Relaxed structures: Sn

Films of Sn with (110) faces were cut to different thicknesses. Each has the bulk's composition, and bare surfaces. The in-plane lattice was held at the bulk's, and all atoms relaxed.

The (110) surface of Sn (I41/amd), 4.1 Å film, relaxed in PBEsol (GPAW):
2
Lattice="3.1602 0 0 -1.5801 4.1094 0 0 0 15.0596" pbc="T T F"
Sn -0.79 2.055 6.573
Sn 1.58 0 8.486

The (110) surface of Sn (I41/amd), 8.2 Å film, relaxed in PBEsol (GPAW):
4
Lattice="3.1602 0 0 -1.5801 4.1094 0 0 0 19.1788" pbc="T T F"
Sn -0.79 2.055 6.5
Sn 1.58 0 8.488
Sn 0.79 2.055 10.69
Sn 0 0 12.679

The (110) surface of Sn (I41/amd), 12.4 Å film, relaxed in PBEsol (GPAW):
6
Lattice="3.1602 0 0 -1.5801 4.1094 0 0 0 23.298" pbc="T T F"
Sn -0.79 2.055 6.48
Sn 1.58 0 8.488
Sn 0.79 2.055 10.609
Sn 0 0 12.689
Sn -0.79 2.055 14.81
Sn 1.58 0 16.818

The (110) surface of Sn (I41/amd), 16.5 Å film, relaxed in PBEsol (GPAW):
8
Lattice="3.1602 0 0 -1.5801 4.1094 0 0 0 27.4172" pbc="T T F"
Sn -0.79 2.055 6.495
Sn 1.58 0 8.48
Sn 0.79 2.055 10.607
Sn 0 0 12.686
Sn -0.79 2.055 14.732
Sn 1.58 0 16.811
Sn 0.79 2.055 18.937
Sn 0 0 20.922
